Relaxed structures: MgZnSn2O6

One point defect at a time was put into MgZnSn2O6: Zn vacancy; Sn-on-Zn antisite; Sn interstitial. The perfect cell has 40 atoms. Its lattice was held, and the atoms relaxed.

A neutral Zn vacancy in MgZnSn2O6 (R3), 40-atom cell, spin-polarized, relaxed in PBE (VASP):
{"group": "R3", "cell": {"a": 10.701, "c": 14.305}, "sites": [["Mg", "3a", 0, 0, 0.3573], ["Mg", "9b", 0.004, 0.5035, 0.3568], ["O", "9b", 0.0001, 0.3498, 0.751], ["O", "9b", 0.0034, 0.15, 0.25], ["O", "9b", 0.0057, 0.6534, 0.2519], ["O", "9b", 0.0146, 0.8335, 0.0863], ["O", "9b", 0.0169, 0.2047, 0.5844], ["O", "9b", 0.1599, 0.1595, 0.7565], ["O", "9b", 0.1687, 0.6816, 0.0891], ["O", "9b", 0.174, 0.4891, 0.5819], ["Sn", "3a", 0, 0, 0.1465], ["Sn", "3a", 0, 0, 0.8393], ["Sn", "9b", 0.0014, 0.4995, 0.1474], ["Sn", "9b", 0.0016, 0.5017, 0.8509], ["Zn", "9b", 0.0027, 0.5001, 0.6346]]}

A neutral Sn-on-Zn antisite in MgZnSn2O6 (R3), 40-atom cell, relaxed in PBE (VASP):
{"group": "R3", "cell": {"a": 10.701, "c": 14.305}, "sites": [["Mg", "3a", 0, 0, 0.3569], ["Mg", "9b", 0.1691, 0.3408, 0.6903], ["O", "9b", 0.004, 0.8481, 0.7559], ["O", "9b", 0.0044, 0.1497, 0.25], ["O", "9b", 0.0065, 0.6524, 0.251], ["O", "9b", 0.0144, 0.2065, 0.5843], ["O", "9b", 0.0145, 0.8353, 0.0858], ["O", "9b", 0.0164, 0.3335, 0.0844], ["O", "9b", 0.1671, 0.6794, 0.0893], ["O", "9b", 0.1728, 0.4879, 0.5843], ["Sn", "3a", 0, 0, 0.1482], ["Sn", "3a", 0, 0, 0.6317], ["Sn", "3a", 0, 0, 0.8547], ["Sn", "9b", 0.0041, 0.5032, 0.8483], ["Sn", "9b", 0.1659, 0.3353, 0.4802], ["Zn", "9b", 0.1666, 0.3348, 0.9657]]}

A neutral Sn interstitial in MgZnSn2O6 (R3), 40-atom cell, relaxed in PBE (VASP):
{"group": "R3", "cell": {"a": 10.701, "c": 14.305}, "sites": [["Mg", "3a", 0, 0, 0.8551], ["Mg", "9b", 0.1661, 0.3341, 0.1949], ["O", "9b", 0.0018, 0.3519, 0.2612], ["O", "9b", 0.0099, 0.1505, 0.7574], ["O", "9b", 0.0118, 0.182, 0.0888], ["O", "9b", 0.012, 0.8203, 0.5978], ["O", "9b", 0.0219, 0.6818, 0.0856], ["O", "9b", 0.1473, 0.462, 0.0937], ["O", "9b", 0.1649, 0.6881, 0.8994], ["O", "9b", 0.1671, 0.155, 0.9338], ["Sn", "3a", 0, 0, 0.2723], ["Sn", "3a", 0, 0, 0.4578], ["Sn", "3a", 0, 0, 0.6502], ["Sn", "9b", 0.0013, 0.5047, 0.3599], ["Sn", "9b", 0.0015, 0.4969, 0.6547], ["Zn", "3a", 0, 0, 0.0503], ["Zn", "9b", 0.1704, 0.3452, 0.4772]]}
